Ba2CdO3 (Immm)

Ba2CdO3 was derived from Ca2CuO3 (Immm) by replacing Cu by Cd, then replacing Ca by Ba.

Our DFT code relaxed the cell in r2SCAN, with our DFT code's soft PAW datasets, plane waves to 500 eV, Gaussian smearing of 0.1 eV. That geometry also served for the hybrid HSE06 (our DFT code) and Hartree-Fock+SOC (our DFT code). A copy was also relaxed with PBEsol (our DFT code).

Computing times, on virtual CPUs of a shared AMD EPYC server
Method | k-points | One run
r2SCAN (our DFT code) | 7×7×7 | 57 s on 1 CPU
r2SCAN (VASP) | 7×7×7 | not given
PBEsol (our DFT code) | 7×7×7 | 40 s on 1 CPU
r2SCAN (our DFT code, second run) | 7×7×7 | 21 s on 1 CPU
TASK (VASP) | 7×7×7 | not given
Hartree-Fock+SOC (our DFT code) | 4×4×4 | 6.1 min on 2 CPUs
HSE06 (our DFT code) | 7×7×7 | 45 s on 4 CPUs
One run is the wall time to compute the 6-atom cell from scratch, at fixed geometry with those k-points, plus any analysis of its bands, orbitals and charges, which differs between methods.

A machine-learned potential finds that this structure, once disturbed, distorts and gains at least 6 meV per atom. Hartree-Fock is exact exchange with no correlation, and so no screening. Hartree-Fock typically makes a semiconductor's gap 5.9 eV too wide.

Band gap (eV): r2SCAN gives 1.08, HSE06 gives 1.82, PBEsol gives 0.65, Hartree-Fock+SOC gives 8.63
Formation energy (eV/atom): r2SCAN gives −2.226, PBEsol gives −2.073
Volume per atom (Å³): r2SCAN gives 18.84, PBEsol gives 18.33
Bulk modulus (GPa): PBEsol gives 81
Harmonic-mean electron mass (m_e): PBEsol gives 0.570
Harmonic-mean hole mass (m_e): r2SCAN gives 1.29, HSE06 gives 1.21, PBEsol gives 1.15
Shear modulus (GPa): PBEsol gives 33

In r2SCAN the gap is direct; the valence edge is mainly O p; the conduction edge is mainly Cd p and Ba d.

At 0 K, PBEsol finds it unstable, with imaginary vibration at the zone centre (down to 135i cm⁻¹).

data_Ba2CdO3
_symmetry_space_group_name_H-M 'Immm'
_symmetry_Int_Tables_number 71
_cell_length_a 3.714
_cell_length_b 4.389
_cell_length_c 13.867
_cell_angle_alpha 90
_cell_angle_beta 90
_cell_angle_gamma 90
loop_
_atom_site_label
_atom_site_fract_x
_atom_site_fract_y
_atom_site_fract_z
O1 0 0.5 0
O2 0 0 0.1604
Ba1 0 0 0.3491
Cd1 0 0 0

Ba has 7 O at 2.62 to 2.88 Å; Cd has 4 O at 2.19 to 2.22 Å.